CsLiCrO3 (Cmcm)

The starting structure is that of CsNaTiO3 (Cmcm), with Ti replaced by Cr, and Na replaced by Li.

Method
VASP relaxed the atoms and the lattice in PBE+U, with PBE PAW potentials (Li_sv, O, Cr_pv, Cs_sv), a 520 eV cutoff, Gaussian smearing of 0.05 eV, U = 3.7 eV on Cr d and 4×3×2 k-points along the computed cell's own vectors. r2SCAN was run once at that geometry, with no U, from the same starting spins. Its potential for Cr has the 3p shell in the core. The spins are collinear and spin–orbit coupling is left out, so no moment has an orbital part. An atom's moment is the part within a sphere round it, so the atoms' moments needn't add up to the cell's. In a test, such moments on V to Ni lay typically 0.2 to 0.4 μB from measured ordered moments. In a test, a search of spin orders like the one below ended with antiparallel spins for three in four known antiferromagnets, and with parallel ones for seven in eight ferromagnets.

Computing times, on virtual CPUs of a shared Intel Xeon server
Method | k-points | Work | Runs | Total CPU time
PBE+U (VASP) | 4×3×2 | 1 cell of 24 atoms, relaxed | 20 | 5 h
r2SCAN (VASP) | 4×3×2 | 1 cell of 24 atoms, fixed geometry | 1 | 89 min
A total includes any relaxation, mostly from another method's geometry, and further runs for band edges, spin states, other properties or references, whose cells and meshes can differ.

A machine-learned potential finds that the relaxed structure, once disturbed, distorts and gains about 41 meV per atom or more. The atoms moved far, or the cell changed much in shape, as it relaxed. So its bonds may not be those of the starting structure. The PBE+U formation energy is against the pure elements, each relaxed by the same method but with no U on Cr. It includes the fitted corrections of Wang et al. (2021) that the Materials Project uses: −0.687 eV for each O and −1.999 eV for each Cr. In a test on known compounds, such values lay typically 0.05 eV per atom from measured enthalpies, and over 0.18 in one case of ten. It doesn't show whether the crystal is stable against other compounds.

Structure
The crystal is orthorhombic (Cmcm). Its 24-atom cell in extended XYZ format, in Å:
24
Lattice="0 0 5.4632 2.7615 -6.7545 0 8.2845 6.7545 0" pbc="T T T"
Li 2.761 -0.164 4.097
Li 2.761 0.164 1.366
Li 8.284 -0.164 4.097
Li 8.284 0.164 1.366
O 2.761 -4.507 4.097
O 1.287 0 2.732
O 4.236 0 0
O 1.287 0 0
O 4.236 0 2.732
O 5.523 -2.248 1.366
O 5.523 2.248 4.097
O 6.81 0 2.732
O 9.759 0 0
O 6.81 0 0
O 9.759 0 2.732
O 8.284 4.507 1.366
Cr 2.761 -6.239 4.097
Cr 5.523 -0.516 1.366
Cr 5.523 0.516 4.097
Cr 8.284 6.239 1.366
Cs 2.761 -3.442 1.366
Cs 5.523 -3.313 4.097
Cs 5.523 3.313 1.366
Cs 8.284 3.442 4.097

Spin moments in μB, in the same order of atoms:
PBE+U: 0.00 0.00 0.00 0.00 −0.06 0.00 0.00 0.00 0.00 −0.06 0.06 0.00 0.00 0.00 0.00 0.06 2.04 2.04 −2.04 −2.04 0.00 0.00 0.00 0.00
r2SCAN: 0.00 0.00 0.00 0.00 −0.07 0.00 0.00 0.00 0.00 −0.07 0.07 0.00 0.00 0.00 0.00 0.07 1.99 1.99 −1.99 −1.99 0.00 0.00 0.00 0.00

Results
Net spin moment of the 24-atom cell: PBE+U gives 0.00 μB, r2SCAN gives 0.00 μB
Formation energy: PBE+U gives −2.034 eV/atom
Volume: PBE+U gives 16.98 Å³ per atom

In PBE+U the state given has antiparallel spins that cancel, and a gap at the computed k-points. Its spins started with sizes of 4 μB on Cr. The cell was doubled to hold this order. The crystal was first relaxed from a start with parallel spins, and two other patterns of signs were then tried at that geometry. The lower lay 201 meV per atom of Cr below the first state, so it was relaxed in its turn and is the one given. The first had parallel spins, with a net moment of 8.00 μB for this cell. An order that wasn't tried may lie lower. The relaxation kept the symmetry of the atoms and their starting spins. Any distortions of under 0.02 Å were then averaged out.